Relaxed structures: Ta3NbTi2C6

One point defect at a time was put into Ta3NbTi2C6: C vacancy (site 2 of 6); Ti vacancy (site 1 of 2); Ta vacancy (site 1 of 3). The perfect cell has 48 atoms. Its lattice was held, and the atoms relaxed.

A neutral C vacancy (site 2 of 6) in Ta3NbTi2C6 (P3m1), 48-atom cell, relaxed in r2SCAN:
{"group": "P3m1", "cell": {"a": 6.262, "c": 15.311}, "sites": [["C", "1a", 0, 0, 0.0839], ["C", "1a", 0, 0, 0.5852], ["C", "1b", "1/3", "2/3", 0.2528], ["C", "1c", "2/3", "1/3", 0.4162], ["C", "1c", "2/3", "1/3", 0.9149], ["C", "3d", 0.0008, 0.5004, 0.0847], ["C", "3d", 0.0015, 0.5007, 0.5841], ["C", "3d", 0.1669, 0.3338, 0.9163], ["C", "3d", 0.167, 0.3341, 0.4165], ["C", "3d", 0.3323, 0.1662, 0.7454], ["C", "3d", 0.3331, 0.1666, 0.2531], ["Nb", "1a", 0, 0, 0.8273], ["Nb", "3d", 0.5052, 0.0104, 0.8333], ["Ta", "1b", "1/3", "2/3", 0.0002], ["Ta", "1b", "1/3", "2/3", 0.5027], ["Ta", "1c", "2/3", "1/3", 0.1695], ["Ta", "3d", 0.167, 0.334, 0.1706], ["Ta", "3d", 0.3323, 0.1662, 0.9989], ["Ta", "3d", 0.3349, 0.1674, 0.4996], ["Ti", "1a", 0, 0, 0.3338], ["Ti", "1c", "2/3", "1/3", 0.6668], ["Ti", "3d", 0.1597, 0.3194, 0.6626], ["Ti", "3d", 0.5003, 0.0006, 0.3353]]}

A neutral C vacancy (site 2 of 6) in Ta3NbTi2C6 (P3m1), 48-atom cell, relaxed in PBEsol:
{"group": "P3m1", "cell": {"a": 6.224, "c": 15.205}, "sites": [["C", "1a", 0, 0, 0.2535], ["C", "1b", "1/3", "2/3", 0.4159], ["C", "1b", "1/3", "2/3", 0.9143], ["C", "1c", "2/3", "1/3", 0.084], ["C", "1c", "2/3", "1/3", 0.5855], ["C", "3d", 0.166, 0.332, 0.5847], ["C", "3d", 0.1663, 0.3326, 0.0847], ["C", "3d", 0.3326, 0.1663, 0.4162], ["C", "3d", 0.3327, 0.1664, 0.9155], ["C", "3d", 0.5, 0.0001, 0.2538], ["C", "3d", 0.5004, 0.0008, 0.7451], ["Nb", "1c", "2/3", "1/3", 0.8275], ["Nb", "3d", 0.1718, 0.3436, 0.833], ["Ta", "1a", 0, 0, 0.5025], ["Ta", "1a", 0, 0, 0.9996], ["Ta", "1b", "1/3", "2/3", 0.1698], ["Ta", "3d", 0.0014, 0.5007, 0.4998], ["Ta", "3d", 0.3327, 0.1663, 0.1706], ["Ta", "3d", 0.5004, 0.0009, 0.9989], ["Ti", "1b", "1/3", "2/3", 0.6666], ["Ti", "1c", "2/3", "1/3", 0.3343], ["Ti", "3d", 0.1669, 0.3338, 0.3354], ["Ti", "3d", 0.3469, 0.1735, 0.6626]]}

A neutral Ti vacancy (site 1 of 2) in Ta3NbTi2C6 (P3m1), 48-atom cell, relaxed in r2SCAN:
{"group": "P3m1", "cell": {"a": 6.262, "c": 15.311}, "sites": [["C", "1a", 0, 0, 0.4174], ["C", "1a", 0, 0, 0.9156], ["C", "1b", "1/3", "2/3", 0.0844], ["C", "1b", "1/3", "2/3", 0.5846], ["C", "1c", "2/3", "1/3", 0.2531], ["C", "1c", "2/3", "1/3", 0.7442], ["C", "3d", 0.0016, 0.5008, 0.4161], ["C", "3d", 0.1665, 0.333, 0.2533], ["C", "3d", 0.1705, 0.3411, 0.749], ["C", "3d", 0.3335, 0.1668, 0.0845], ["C", "3d", 0.341, 0.1705, 0.5804], ["C", "3d", 0.5007, 0.0015, 0.9165], ["Nb", "1b", "1/3", "2/3", 0.833], ["Nb", "3d", 0.3276, 0.1638, 0.8254], ["Ta", "1a", 0, 0, 0.17], ["Ta", "1c", "2/3", "1/3", 0.4978], ["Ta", "1c", "2/3", "1/3", 0.9987], ["Ta", "3d", 0.0001, 0.5001, 0.1693], ["Ta", "3d", 0.1641, 0.3282, 0.5047], ["Ta", "3d", 0.1663, 0.3326, 0.0007], ["Ti", "1b", "1/3", "2/3", 0.336], ["Ti", "3d", 0.3327, 0.1663, 0.3347], ["Ti", "3d", 0.5003, 0.0006, 0.6653]]}

A neutral Ti vacancy (site 1 of 2) in Ta3NbTi2C6 (P3m1), 48-atom cell, relaxed in PBEsol:
{"group": "P3m1", "cell": {"a": 6.224, "c": 15.205}, "sites": [["C", "1a", 0, 0, 0.4171], ["C", "1a", 0, 0, 0.915], ["C", "1b", "1/3", "2/3", 0.0844], ["C", "1b", "1/3", "2/3", 0.585], ["C", "1c", "2/3", "1/3", 0.2538], ["C", "1c", "2/3", "1/3", 0.744], ["C", "3d", 0.0012, 0.5006, 0.4162], ["C", "3d", 0.1666, 0.3332, 0.254], ["C", "3d", 0.1697, 0.3395, 0.7478], ["C", "3d", 0.3335, 0.1668, 0.0846], ["C", "3d", 0.3397, 0.1699, 0.5817], ["C", "3d", 0.5006, 0.0012, 0.9156], ["Nb", "1b", "1/3", "2/3", 0.8321], ["Nb", "3d", 0.3285, 0.1643, 0.8257], ["Ta", "1a", 0, 0, 0.1702], ["Ta", "1c", "2/3", "1/3", 0.4981], ["Ta", "1c", "2/3", "1/3", 0.9987], ["Ta", "3d", 0.0001, 0.5001, 0.1696], ["Ta", "3d", 0.1645, 0.3289, 0.5044], ["Ta", "3d", 0.1664, 0.3328, 0.0003], ["Ti", "1b", "1/3", "2/3", 0.336], ["Ti", "3d", 0.3326, 0.1663, 0.335], ["Ti", "3d", 0.5003, 0.0007, 0.6652]]}

A neutral Ta vacancy (site 1 of 3) in Ta3NbTi2C6 (P3m1), 48-atom cell, relaxed in r2SCAN:
{"group": "P3m1", "cell": {"a": 6.262, "c": 15.311}, "sites": [["C", "1a", 0, 0, 0.2516], ["C", "1a", 0, 0, 0.7472], ["C", "1b", "1/3", "2/3", 0.4166], ["C", "1b", "1/3", "2/3", 0.9177], ["C", "1c", "2/3", "1/3", 0.0838], ["C", "1c", "2/3", "1/3", 0.583], ["C", "3d", 0.0008, 0.5004, 0.7464], ["C", "3d", 0.1665, 0.333, 0.5835], ["C", "3d", 0.1703, 0.3407, 0.0866], ["C", "3d", 0.3331, 0.1665, 0.4161], ["C", "3d", 0.3402, 0.1701, 0.9152], ["C", "3d", 0.5008, 0.0016, 0.2524], ["Nb", "1c", "2/3", "1/3", 0.8249], ["Nb", "3d", 0.1641, 0.3281, 0.8346], ["Ta", "1a", 0, 0, 0.4999], ["Ta", "1b", "1/3", "2/3", 0.1746], ["Ta", "3d", 0.0001, 0.5, 0.4997], ["Ta", "3d", 0.3276, 0.1638, 0.1658], ["Ta", "3d", 0.5002, 0.0004, 0.9996], ["Ti", "1b", "1/3", "2/3", 0.6676], ["Ti", "1c", "2/3", "1/3", 0.3327], ["Ti", "3d", 0.1659, 0.3318, 0.3348], ["Ti", "3d", 0.3317, 0.1658, 0.6655]]}

A neutral Ta vacancy (site 1 of 3) in Ta3NbTi2C6 (P3m1), 48-atom cell, relaxed in PBEsol:
{"group": "P3m1", "cell": {"a": 6.224, "c": 15.205}, "sites": [["C", "1a", 0, 0, 0.2524], ["C", "1a", 0, 0, 0.7468], ["C", "1b", "1/3", "2/3", 0.4162], ["C", "1b", "1/3", "2/3", 0.917], ["C", "1c", "2/3", "1/3", 0.084], ["C", "1c", "2/3", "1/3", 0.5836], ["C", "3d", 0.0006, 0.5003, 0.7462], ["C", "3d", 0.1666, 0.3332, 0.584], ["C", "3d", 0.1694, 0.3388, 0.086], ["C", "3d", 0.3331, 0.1666, 0.4158], ["C", "3d", 0.3382, 0.1691, 0.9153], ["C", "3d", 0.5006, 0.0012, 0.2529], ["Nb", "1c", "2/3", "1/3", 0.8255], ["Nb", "3d", 0.1645, 0.329, 0.8338], ["Ta", "1a", 0, 0, 0.4999], ["Ta", "1b", "1/3", "2/3", 0.1742], ["Ta", "3d", 0, 0.5, 0.4998], ["Ta", "3d", 0.3285, 0.1642, 0.1664], ["Ta", "3d", 0.5001, 0.0002, 0.9996], ["Ti", "1b", "1/3", "2/3", 0.6673], ["Ti", "1c", "2/3", "1/3", 0.333], ["Ti", "3d", 0.166, 0.332, 0.3348], ["Ti", "3d", 0.332, 0.166, 0.6655]]}
